Hexagonal NbIrSi from first principles

NbIrSi was built from TiIrGe (P-62m) by replacing Ge by Si, then replacing Ti by Mo, then replacing Mo by Nb.

We optimised the atoms and lattice with plane-wave PBEsol in VASP, keeping the symmetry. We then ran the hybrid HSE06 (VASP) and r2SCAN (Quantum ESPRESSO) on the result. For comparison we relaxed it with the machine-learned potential MACE-MPA-0.

Computing times, on virtual CPUs of a shared Intel Xeon server
Method | k-points | One run
PBEsol (VASP) | 6×6×8 | not given
r2SCAN (Quantum ESPRESSO) | 6×6×8 | 2.4 min on 8 CPUs
OFR2 (VASP) | 6×6×8 | not given
HSE06 (VASP) | 6×6×8 | not given
MACE-MPA-0 | n/a | under 1 s on 1 CPU
One run is the wall time to compute the 9-atom cell from scratch, at fixed geometry with those k-points, plus any analysis of its bands, orbitals and charges, which differs between methods. HSE06 (VASP) takes its exact exchange from every second k-point along each axis.

HSE06 tends to make a metal's bands too wide and its moments too large, so a GGA is often nearer to measurement. The density of states is a broadened average over interpolated bands, and can be 20% or more from the value at the Fermi level itself.

{"space_group": "P-62m (No. 189)", "abc_angstrom": [6.343, 6.343, 3.79], "angles": [90, 90, 120], "sites": [["Nb", "3f", 0, 0.4146, 0], ["Si", "1a", 0, 0, 0], ["Si", "2d", 0.3333, 0.6667, 0.5], ["Ir", "3g", 0, 0.7458, 0.5]]}

Property | Method and value
Formation energy (eV/atom) | PBEsol gives −0.814, MACE-MPA-0 gives −0.760
Volume per atom (Å³) | PBEsol gives 14.67, MACE-MPA-0 gives 14.72
Bulk modulus (GPa) | MACE-MPA-0 gives 259
Density of states at E_F (states/eV per atom) | PBEsol gives 0.81, HSE06 gives 0.46, r2SCAN gives 0.73

It has no band gap in PBEsol, and the states at the Fermi level are mainly Nb d and Ir d. It has none in HSE06 either. The hybrid M06-SX in the program VASP has no result, as it failed a test of convergence.

At 0 K, MACE-MPA-0 finds no imaginary vibration in a supercell of 72 atoms.